Relaxed structures: NaYS2

In NaYS2, every Na atom was replaced by Li, K or Ag. Each began in the structure of NaYS2, and the atoms and the lattice relaxed within its symmetry.

LiYS2 (R-3m), relaxed in PBE (VASP):
{"group": "R-3m", "cell": {"a": 3.908, "c": 18.52}, "sites": [["Li", "3a", 0, 0, 0], ["S", "6c", 0, 0, 0.2502], ["Y", "3b", 0, 0, 0.5]]}

AgYS2 (R-3m), held on the lattice of NaYS2, relaxed in PBE (VASP):
{"group": "R-3m", "cell": {"a": 3.983, "c": 20.041}, "sites": [["Ag", "3a", 0, 0, 0], ["S", "6c", 0, 0, 0.2439], ["Y", "3b", 0, 0, 0.5]]}
